Relaxed structures: HfZr2TiN4

A uniaxial stress strained HfZr2TiN4 along [100]. Positive strain is tensile. Indices refer to the conventional cell of the ordered crystal (Pmm2). The atoms and the rest of the lattice relaxed, so that the only stress is the imposed one.

HfZr2TiN4 (Pmm2), -1.5% uniaxial strain along [100], relaxed in PBE (Quantum ESPRESSO):
{"group": "Pmm2", "cell": {"a": 3.138, "b": 4.524, "c": 6.414}, "sites": [["Hf", "1c", 0.5, 0, 0.7449], ["N", "1a", 0, 0, 0.5057], ["N", "1a", 0, 0, 0.994], ["N", "1d", 0.5, 0.5, 0.262], ["N", "1d", 0.5, 0.5, 0.739], ["Ti", "1b", 0, 0.5, 0.4973], ["Zr", "1b", 0, 0.5, 0.0021], ["Zr", "1c", 0.5, 0, 0.255]]}

HfZr2TiN4 (Pmm2), -0.75% uniaxial strain along [100], relaxed in PBE (Quantum ESPRESSO):
{"group": "Pmm2", "cell": {"a": 3.162, "b": 4.519, "c": 6.394}, "sites": [["Hf", "1c", 0.5, 0, 0.7449], ["N", "1a", 0, 0, 0.5057], ["N", "1a", 0, 0, 0.994], ["N", "1d", 0.5, 0.5, 0.2616], ["N", "1d", 0.5, 0.5, 0.7395], ["Ti", "1b", 0, 0.5, 0.497], ["Zr", "1b", 0, 0.5, 0.0023], ["Zr", "1c", 0.5, 0, 0.255]]}

HfZr2TiN4 (Pmm2), +0.75% uniaxial strain along [100], relaxed in PBE (Quantum ESPRESSO):
{"group": "Pmm2", "cell": {"a": 3.21, "b": 4.509, "c": 6.357}, "sites": [["Hf", "1c", 0.5, 0, 0.7448], ["N", "1a", 0, 0, 0.5059], ["N", "1a", 0, 0, 0.9938], ["N", "1d", 0.5, 0.5, 0.2608], ["N", "1d", 0.5, 0.5, 0.7406], ["Ti", "1b", 0, 0.5, 0.4962], ["Zr", "1b", 0, 0.5, 0.0028], ["Zr", "1c", 0.5, 0, 0.2551]]}

HfZr2TiN4 (Pmm2), +1.5% uniaxial strain along [100], relaxed in PBE (Quantum ESPRESSO):
{"group": "Pmm2", "cell": {"a": 3.234, "b": 4.504, "c": 6.338}, "sites": [["Hf", "1c", 0.5, 0, 0.7448], ["N", "1a", 0, 0, 0.506], ["N", "1a", 0, 0, 0.9937], ["N", "1d", 0.5, 0.5, 0.2603], ["N", "1d", 0.5, 0.5, 0.7411], ["Ti", "1b", 0, 0.5, 0.4957], ["Zr", "1b", 0, 0.5, 0.0031], ["Zr", "1c", 0.5, 0, 0.2552]]}

HfZr2TiN4 (Pmm2), +1.5% uniaxial strain along [100], other dimensions held, relaxed in PBE (Quantum ESPRESSO):
{"group": "Pmm2", "cell": {"a": 3.234, "b": 4.514, "c": 6.375}, "sites": [["Hf", "1c", 0.5, 0, 0.7446], ["N", "1a", 0, 0, 0.5062], ["N", "1a", 0, 0, 0.9936], ["N", "1d", 0.5, 0.5, 0.2602], ["N", "1d", 0.5, 0.5, 0.7413], ["Ti", "1b", 0, 0.5, 0.4956], ["Zr", "1b", 0, 0.5, 0.0031], ["Zr", "1c", 0.5, 0, 0.2554]]}
